Triclinic C8H24Cl2AgN4O8 from first principles

C8H24Cl2AgN4O8 was derived from C8H24Cl2CuN4O8 (P-1) by replacing Cu by Ag.

How was it computed?
r2SCAN+D3(BJ): meta-GGA DFT (our DFT code), gave the structure

Computing times, on virtual CPUs of a shared AMD EPYC server
Method | k-points | One run
r2SCAN+D3(BJ) (our DFT code) | 5×5×5 | 3.6 min on 2 CPUs
r2SCAN+D3(BJ) (VASP) | 5×5×5 | not given
r2SCAN+rVV10 (our DFT code) | 5×5×5 | 1.7 min on 2 CPUs
TM (VASP) | 5×5×5 | not given
HSE06+D3(BJ) (our DFT code) | 5×5×5 | 4.5 min on 12 CPUs
One run is the wall time to compute the 47-atom cell from scratch, at fixed geometry with those k-points, plus any analysis of its bands, orbitals and charges, which differs between methods.

The formation energy's elemental references include diamond-cubic C. The density of states is a broadened average over interpolated bands, and can be 20% or more from the value at the Fermi level itself.

What does the calculation predict?
Property | r2SCAN+D3(BJ)
Formation energy (eV/atom) | −0.197
Volume per atom (Å³) | 8.90
Density of states within 0.4 eV of E_F (states/eV per atom) | 0.06

It has no band gap in r2SCAN+D3(BJ), and the states at the Fermi level are mainly N p and Ag d. It has none in HSE06+D3(BJ) either.

Where are the atoms?
data_C8H24Cl2AgN4O8
_symmetry_space_group_name_H-M 'P-1'
_symmetry_Int_Tables_number 2
_cell_length_a 7.677
_cell_length_b 7.949
_cell_length_c 8.308
_cell_angle_alpha 117.98
_cell_angle_beta 94.22
_cell_angle_gamma 105.95
loop_
_atom_site_label
_atom_site_fract_x
_atom_site_fract_y
_atom_site_fract_z
H1 0.2879 0.2191 0.9213
H2 0.3235 0.0168 0.9033
H3 0.0923 0.0581 0.6402
H4 0.7385 0.0584 0.4061
H5 0.0691 0.6665 0.635
H6 0.0497 0.3251 0.5515
H7 0.176 0.4845 0.2779
H8 0.3778 0.4158 0.2683
H9 0.3198 0.5375 0.4874
H10 0.3308 0.2371 0.5159
H11 0.3826 0.1377 0.2905
H12 0.808 0.0116 0.673
C1 0.8497 0.0384 0.3316
C2 0.0047 0.7557 0.601
C3 0.2625 0.4294 0.3365
C4 0.2709 0.143 0.3641
N1 0.2257 0.0682 0.8723
N2 0.1511 0.2295 0.305
O1 0.8945 0.3173 0.0299
O2 0.7475 0.5628 0.1465
O3 0.3873 0.734 0.1536
O4 0.6116 0.2437 0.1214
Cl1 0.7169 0.3479 0.0344
Ag1 0 0 0